Relaxed structures: Ga2PAs

The amount of Si in strained Ga2PAs was varied, by putting it in place of one P atom in cells of 32 and 16 atoms. In each cell the atoms and the lattice normal to the strained plane relaxed.

Si substituting for P in Ga2PAs (P-4m2), under +1% of biaxial strain in the (001) plane, 12.5% Si, relaxed in PBE (VASP):
{"group": "I-42m", "cell": {"a": 11.36, "c": 11.182}, "sites": [["As", "16j", 0.0009, 0.2505, 0.2503], ["Ga", "8i", 0.1242, 0.1242, 0.6209], ["Ga", "8i", 0.1255, 0.1255, 0.1189], ["Ga", "16j", 0.1246, 0.3746, 0.8801], ["P", "2b", 0, 0, 0.5], ["P", "4c", 0, 0.5, 0], ["P", "8i", 0.2487, 0.2487, 0.5008], ["Si", "2a", 0, 0, 0]]}

Si substituting for P in Ga2PAs (P-4m2), under +1% of biaxial strain in the (001) plane, 25% Si, relaxed in PBE (VASP):
{"group": "I-4m2", "cell": {"a": 8.033, "c": 11.216}, "sites": [["As", "8h", 0.2484, 0.2516, 0.25], ["Ga", "8i", 0, 0.2501, 0.6209], ["Ga", "8i", 0, 0.2502, 0.1185], ["P", "2b", 0, 0, 0.5], ["P", "4f", 0, 0.5, 0.0006], ["Si", "2a", 0, 0, 0]]}
